Relaxed structures: TiCrP

Films of TiCrP with (10-10) faces were cut to different thicknesses. Each has the bulk's composition, and bare surfaces. The in-plane lattice was held at the bulk's, and all atoms relaxed.

TiCrP (P-62m), relaxed in PBEsol (Quantum ESPRESSO):
{"group": "P-62m", "cell": {"a": 6.344, "c": 3.2}, "sites": [["Cr", "3f", 0, 0.2538, 0], ["P", "1b", 0, 0, 0.5], ["P", "2c", "1/3", "2/3", 0], ["Ti", "3g", 0, 0.5951, 0.5]]}

The (10-10) surface of TiCrP (P-62m), 5.5 Å film, relaxed in PBEsol (Quantum ESPRESSO) (doubtful):
9
Lattice="6.3437 0 0 0 3.2003 0 0 0 17.449" pbc="T T F"
Ti 4.457 1.6 6.669
P 0.026 0 6.877
Cr 2.386 0 7.316
Cr 4.783 0 8.725
Ti 0.583 1.6 8.725
P 3.096 1.6 8.725
Cr 2.386 0 10.133
P 0.026 0 10.572
Ti 4.457 1.6 10.78

The (10-10) surface of TiCrP (P-62m), 11.0 Å film, relaxed in PBEsol (Quantum ESPRESSO) (doubtful):
18
Lattice="6.3437 0 0 0 3.2003 0 0 0 22.9433" pbc="T T F"
Ti 4.491 1.6 6.658
P 0.046 0 6.894
Cr 2.404 0 7.298
Cr 4.778 0 8.715
P 3.121 1.6 8.712
Ti 0.586 1.6 8.766
Cr 2.354 0 10.12
P 6.331 0 10.568
Ti 4.437 1.6 10.933
Ti 1.265 1.6 12.011
P 3.159 0 12.375
Cr 5.526 0 12.823
Cr 1.606 0 14.229
Ti 3.758 1.6 14.178
P 6.293 1.6 14.231
Cr 5.575 0 15.645
P 3.218 0 16.05
Ti 1.319 1.6 16.285

The (10-10) surface of TiCrP (P-62m), 16.5 Å film, relaxed in PBEsol (Quantum ESPRESSO) (doubtful):
27
Lattice="6.3437 0 0 0 3.2003 0 0 0 28.4376" pbc="T T F"
Ti 4.497 1.6 6.655
P 0.051 0 6.892
Cr 2.412 0 7.297
Cr 4.786 0 8.716
P 3.129 1.6 8.711
Ti 0.593 1.6 8.763
Cr 2.365 0 10.119
P 6.338 0 10.566
Ti 4.435 1.6 10.937
Ti 1.277 1.6 12
P 3.159 0 12.386
Cr 5.522 0 12.823
Cr 1.594 0 14.219
Ti 3.761 1.6 14.219
P 6.328 1.6 14.219
Cr 5.522 0 15.614
P 3.159 0 16.052
Ti 1.277 1.6 16.437
Ti 4.435 1.6 17.5
P 6.338 0 17.871
Cr 2.365 0 18.319
Cr 4.786 0 19.721
Ti 0.593 1.6 19.675
P 3.129 1.6 19.727
Cr 2.412 0 21.141
P 0.051 0 21.545
Ti 4.497 1.6 21.783

The (10-10) surface of TiCrP (P-62m), 22.0 Å film, relaxed in PBEsol (Quantum ESPRESSO) (doubtful):
36
Lattice="6.3437 0 0 0 3.2003 0 0 0 33.9319" pbc="T T F"
Ti 4.5 1.6 6.655
P 0.054 0 6.892
Cr 2.415 0 7.297
Cr 4.789 0 8.716
P 3.133 1.6 8.71
Ti 0.596 1.6 8.762
Cr 2.369 0 10.119
P 6.342 0 10.565
Ti 4.44 1.6 10.936
Ti 1.281 1.6 11.999
P 3.163 0 12.385
Cr 5.525 0 12.823
Cr 1.599 0 14.219
Ti 3.764 1.6 14.219
P 6.332 1.6 14.218
Cr 5.529 0 15.614
P 3.161 0 16.05
Ti 1.273 1.6 16.443
Ti 4.445 1.6 17.489
P 6.333 0 17.882
Cr 2.357 0 18.318
Cr 4.771 0 19.713
Ti 0.593 1.6 19.713
P 3.16 1.6 19.714
Cr 2.354 0 21.109
P 6.335 0 21.547
Ti 4.453 1.6 21.933
Ti 1.268 1.6 22.996
P 3.17 0 23.367
Cr 5.54 0 23.813
Cr 1.617 0 25.216
Ti 3.768 1.6 25.17
P 6.305 1.6 25.221
Cr 5.587 0 26.635
P 3.226 0 27.04
Ti 1.328 1.6 27.277
